Relaxed structures: La2O3

Films of La2O3 with (10-11) faces were cut to different thicknesses. Each has the bulk's composition, and bare surfaces. The in-plane lattice was held at the bulk's, and all atoms relaxed.

The (10-11) surface of La2O3 (P-3m1), 8.9 Å film, relaxed in HSE06 (VASP):
15
Lattice="3.9162 0 0 -1.9581 7.0102 0 0 0 21.3862" pbc="T T F"
La 1.958 0.032 6.771
O 0 4.804 7.364
O 1.958 6.753 7.645
O 1.958 1.818 8.172
La 1.958 4.3 8.548
La 0 1.174 9.718
O 1.958 5.801 10.301
O 0 3.348 10.693
O 1.958 0.895 11.085
La 0 5.521 11.668
La 1.958 2.396 12.838
O 1.958 4.878 13.215
O 0 6.953 13.741
O 0 1.891 14.023
La 1.958 6.663 14.615

The (10-11) surface of La2O3 (P-3m1), 8.9 Å film, relaxed in r2SCAN (VASP):
15
Lattice="3.931 0 0 -1.9655 7.0032 0 0 0 21.3862" pbc="T T F"
La 0 6.999 6.754
O 0 4.767 7.375
O 1.965 6.714 7.64
O 1.965 1.788 8.164
La 1.965 4.271 8.569
La 0 1.16 9.702
O 1.965 5.794 10.313
O 0 3.345 10.693
O 1.965 0.895 11.073
La 0 5.529 11.685
La 1.965 2.418 12.817
O 1.965 4.901 13.222
O 0 6.978 13.746
O 0 1.922 14.011
La 1.965 6.694 14.632

The (10-11) surface of La2O3 (P-3m1), 8.9 Å film, relaxed in PBEsol+D3 (SIESTA):
15
Lattice="3.9089 0 0 -1.9544 6.8709 0 0 0 21.3862" pbc="T T F"
La 0 6.778 6.753
O 0 4.592 7.404
O 1.954 6.498 7.679
O 1.954 1.681 8.167
La 1.954 4.142 8.635
La 0 1.103 9.671
O 1.954 5.681 10.349
O 0 3.281 10.693
O 1.954 0.882 11.037
La 0 5.46 11.715
La 1.954 2.42 12.752
O 1.954 4.882 13.219
O 1.954 0.065 13.708
O 0 1.971 13.982
La 1.954 6.656 14.634

The (10-11) surface of La2O3 (P-3m1), 11.8 Å film, relaxed in HSE06 (VASP):
20
Lattice="3.9162 0 0 -1.9581 7.0102 0 0 0 24.3363" pbc="T T F"
La 1.958 0.891 6.546
O 0 5.56 6.82
O 0 0.461 7.412
O 1.958 2.557 8.016
La 1.958 4.999 7.958
La 0 1.555 9.705
O 1.958 5.963 9.97
O 1.958 1.091 10.824
O 0 3.277 11.334
La 0 5.731 11.613
La 1.958 2.639 12.724
O 1.958 5.093 13.002
O 1.958 0.269 13.512
O 0 2.407 14.367
La 1.958 6.815 14.632
O 0 5.813 16.321
La 0 3.371 16.379
O 0 0.899 16.924
O 1.958 2.81 17.516
La 1.958 0.469 17.79

The (10-11) surface of La2O3 (P-3m1), 11.8 Å film, relaxed in r2SCAN (VASP):
20
Lattice="3.931 0 0 -1.9655 7.0032 0 0 0 24.3363" pbc="T T F"
La 1.965 0.82 6.53
O 0 5.486 6.845
O 0 0.398 7.405
O 1.965 2.488 8.017
La 1.965 4.935 7.995
La 0 1.528 9.686
O 1.965 5.949 9.995
O 1.965 1.077 10.821
O 0 3.282 11.299
La 0 5.726 11.626
La 1.965 2.635 12.711
O 1.965 5.08 13.038
O 1.965 0.281 13.515
O 0 2.413 14.342
La 1.965 6.834 14.65
La 0 3.426 16.342
O 0 5.874 16.32
O 0 0.96 16.932
O 1.965 2.876 17.491
La 1.965 0.538 17.806

The (10-11) surface of La2O3 (P-3m1), 11.8 Å film, relaxed in PBEsol+D3 (SIESTA):
20
Lattice="3.9089 0 0 -1.9544 6.8709 0 0 0 24.3363" pbc="T T F"
La 1.954 0.756 6.533
O 0 5.325 6.876
O 0 0.337 7.432
La 1.954 4.801 8.048
O 1.954 2.376 8.063
La 0 1.474 9.679
O 1.954 5.848 10.026
O 1.954 1.048 10.832
O 0 3.211 11.297
La 0 5.624 11.644
La 1.954 2.58 12.692
O 1.954 4.993 13.039
O 1.954 0.284 13.504
O 0 2.356 14.31
La 1.954 6.729 14.658
La 0 3.402 16.288
O 0 5.828 16.274
O 0 0.996 16.904
O 1.954 2.878 17.46
La 1.954 0.577 17.803
